Crystal record: Au2SeSO8 (P-4)

Au2SeSO8 was derived from AgSO4 (I-4) by replacing Ag by Au, then replacing 50% of the S by Se in an ordered pattern.

How was it computed?
The geometry is from r2SCAN (VASP, 520 eV cutoff) under symmetry constraints. Values from the machine-learned potential MACE-MPA-0 follow a separate relaxation.

Computing times, on virtual CPUs of a shared AMD EPYC server
Method | k-points | One run
r2SCAN (VASP) | 7×5×5 | not given
r2SCAN (GPAW) | 7×5×5 | 8.8 min on 8 CPUs
LAK (VASP) | 7×5×5 | not given
MACE-MPA-0 | n/a | under 1 s on 1 CPU
One run is the wall time to compute the 12-atom cell from scratch, at fixed geometry with those k-points, plus any analysis of its bands, orbitals and charges, which differs between methods.

The formation energy's elemental references include the S8 molecule. The density of states is a broadened average over interpolated bands, and can be 20% or more from the value at the Fermi level itself. A review of the runs doubts the density of states, as the average over energy may be far from the value at the Fermi level itself, and can even change the other way.

Where are the atoms?
The crystal is tetragonal, P-4 (No. 81), with a = 6.136 Å, c = 4.451 Å. Its sites are O 4h (0.130, 0.180, 0.284), 4h (0.338, 0.616, 0.190); Se 1b (0, 0, 1/2); S 1c (1/2, 1/2, 0); Au 2g (0, 1/2, 0.246).

What is known of its stability?
At 0 K, MACE-MPA-0 finds it unstable against strain. Its r2SCAN energy of mixing from AuSO4 and AuSeO4 in the I-4 structure is +3 meV/atom.

What does the calculation predict?
Property | r2SCAN | MACE-MPA-0
Formation energy (eV/atom) | −0.573 | −0.686
Volume per atom (Å³) | 13.96 | 15.56
Density of states within 0.4 eV of E_F (states/eV per atom) | 0.44 | n/a

It has no band gap in r2SCAN, and the states at the Fermi level are mainly Au d and O p. In GPAW, r2SCAN gives a formation energy of −0.504 eV/atom. The hybrid HSE06 in the program VASP has no result, as it failed a test of convergence.